Relaxed structures: ScS

Biaxial strain was applied to ScS in the (110) plane. Positive strain is tensile. The atoms and the rest of the lattice relaxed, so that the only stress is the imposed one.

ScS (Fm-3m), relaxed in BLYP (SIESTA):
{"group": "Fm-3m", "cell": {"a": 5.316}, "sites": [["S", "4a", 0, 0, 0], ["Sc", "4b", 0, 0, 0.5]]}

ScS (Fm-3m), -1.5% biaxial strain in the (110) plane, relaxed in PBEsol (VASP):
{"group": "Immm", "cell": {"a": 3.589, "b": 3.69, "c": 5.075}, "sites": [["S", "2a", 0, 0, 0], ["Sc", "2c", 0, 0, 0.5]]}

ScS (Fm-3m), -1.5% biaxial strain in the (110) plane, relaxed in BLYP (SIESTA):
{"group": "Immm", "cell": {"a": 3.702, "b": 3.803, "c": 5.236}, "sites": [["S", "2a", 0, 0, 0], ["Sc", "2c", 0, 0, 0.5]]}

ScS (Fm-3m), -0.75% biaxial strain in the (110) plane, relaxed in PBEsol (VASP):
{"group": "Immm", "cell": {"a": 3.616, "b": 3.667, "c": 5.114}, "sites": [["S", "2a", 0, 0, 0], ["Sc", "2c", 0, 0, 0.5]]}

ScS (Fm-3m), -0.75% biaxial strain in the (110) plane, relaxed in BLYP (SIESTA):
{"group": "Immm", "cell": {"a": 3.73, "b": 3.781, "c": 5.276}, "sites": [["S", "2a", 0, 0, 0], ["Sc", "2c", 0, 0, 0.5]]}

ScS (Fm-3m), +0.75% biaxial strain in the (110) plane, relaxed in PBEsol (VASP):
{"group": "Immm", "cell": {"a": 3.621, "b": 3.671, "c": 5.191}, "sites": [["S", "2a", 0, 0, 0], ["Sc", "2c", 0, 0, 0.5]]}

ScS (Fm-3m), +0.75% biaxial strain in the (110) plane, relaxed in r2SCAN (GPAW):
{"group": "Immm", "cell": {"a": 3.663, "b": 3.712, "c": 5.249}, "sites": [["S", "2a", 0, 0, 0], ["Sc", "2c", 0, 0, 0.5]]}

ScS (Fm-3m), +0.75% biaxial strain in the (110) plane, relaxed in BLYP (SIESTA):
{"group": "Immm", "cell": {"a": 3.738, "b": 3.787, "c": 5.355}, "sites": [["S", "2a", 0, 0, 0], ["Sc", "2c", 0, 0, 0.5]]}

ScS (Fm-3m), +1.5% biaxial strain in the (110) plane, relaxed in PBEsol (VASP):
{"group": "Immm", "cell": {"a": 3.6, "b": 3.698, "c": 5.23}, "sites": [["S", "2a", 0, 0, 0], ["Sc", "2c", 0, 0, 0.5]]}

ScS (Fm-3m), +1.5% biaxial strain in the (110) plane, relaxed in PBE (GPAW):
{"group": "Immm", "cell": {"a": 3.643, "b": 3.741, "c": 5.291}, "sites": [["S", "2a", 0, 0, 0], ["Sc", "2c", 0, 0, 0.5]]}

ScS (Fm-3m), +1.5% biaxial strain in the (110) plane, relaxed in r2SCAN (GPAW):
{"group": "Immm", "cell": {"a": 3.643, "b": 3.74, "c": 5.289}, "sites": [["S", "2a", 0, 0, 0], ["Sc", "2c", 0, 0, 0.5]]}

ScS (Fm-3m), +1.5% biaxial strain in the (110) plane, relaxed in BLYP (SIESTA):
{"group": "Immm", "cell": {"a": 3.717, "b": 3.815, "c": 5.395}, "sites": [["S", "2a", 0, 0, 0], ["Sc", "2c", 0, 0, 0.5]]}

ScS (Fm-3m), +1.5% biaxial strain in the (110) plane, other dimensions held, relaxed in PBEsol (VASP):
{"group": "Immm", "cell": {"a": 3.643, "b": 3.698, "c": 5.23}, "sites": [["S", "2a", 0, 0, 0], ["Sc", "2c", 0, 0, 0.5]]}

ScS (Fm-3m), +1.5% biaxial strain in the (110) plane, other dimensions held, relaxed in r2SCAN (GPAW):
{"group": "Immm", "cell": {"a": 3.684, "b": 3.74, "c": 5.289}, "sites": [["S", "2a", 0, 0, 0], ["Sc", "2c", 0, 0, 0.5]]}

ScS (Fm-3m), +1.5% biaxial strain in the (110) plane, other dimensions held, relaxed in BLYP (SIESTA):
{"group": "Immm", "cell": {"a": 3.759, "b": 3.815, "c": 5.395}, "sites": [["S", "2a", 0, 0, 0], ["Sc", "2c", 0, 0, 0.5]]}
